Relaxed structures: Nb2O5

In Nb2O5, every Nb atom was replaced by V or Ta. Each began in the structure of Nb2O5, and the atoms and the lattice relaxed within its symmetry.

Nb2O5 (C2/c), relaxed in LDA (SIESTA):
{"group": "C2/c", "cell": {"a": 12.747, "b": 4.835, "c": 5.48, "beta": 105.04}, "sites": [["Nb", "8f", 0.1396, 0.2399, 0.755], ["O", "4e", 0, 0.0943, 0.75], ["O", "8f", 0.1087, 0.4451, 0.467], ["O", "8f", 0.2063, 0.0745, 0.1281]]}

V2O5 (C2/c), relaxed in LDA (SIESTA):
{"group": "C2/c", "cell": {"a": 11.817, "b": 4.592, "c": 5.206, "beta": 104.08}, "sites": [["O", "4e", 0, 0.1078, 0.75], ["O", "8f", 0.109, 0.4413, 0.4768], ["O", "8f", 0.2045, 0.0729, 0.1313], ["V", "8f", 0.1409, 0.2375, 0.7451]]}

Ta2O5 (C2/c), relaxed in LDA (SIESTA):
{"group": "C2/c", "cell": {"a": 12.722, "b": 4.807, "c": 5.457, "beta": 104.22}, "sites": [["O", "4e", 0, 0.0944, 0.75], ["O", "8f", 0.1089, 0.4431, 0.4691], ["O", "8f", 0.2057, 0.074, 0.1285], ["Ta", "8f", 0.1398, 0.2442, 0.766]]}

V2O5 (C2/c), held on the lattice of Nb2O5, relaxed in PBEsol (VASP):
{"group": "C2/c", "cell": {"a": 12.788, "b": 4.882, "c": 5.545, "beta": 104.38}, "sites": [["O", "4e", 0, 0.1498, 0.75], ["O", "8f", 0.1193, 0.455, 0.5093], ["O", "8f", 0.195, 0.0432, 0.1353], ["V", "8f", 0.1378, 0.2402, 0.7449]]}

V2O5 (C2/c), held on the lattice of Nb2O5, relaxed in LDA (SIESTA):
{"group": "C2/c", "cell": {"a": 12.747, "b": 4.835, "c": 5.48, "beta": 105.04}, "sites": [["O", "4e", 0, 0.1483, 0.75], ["O", "8f", 0.1192, 0.4502, 0.5064], ["O", "8f", 0.1974, 0.0533, 0.1298], ["V", "8f", 0.1393, 0.2352, 0.7468]]}
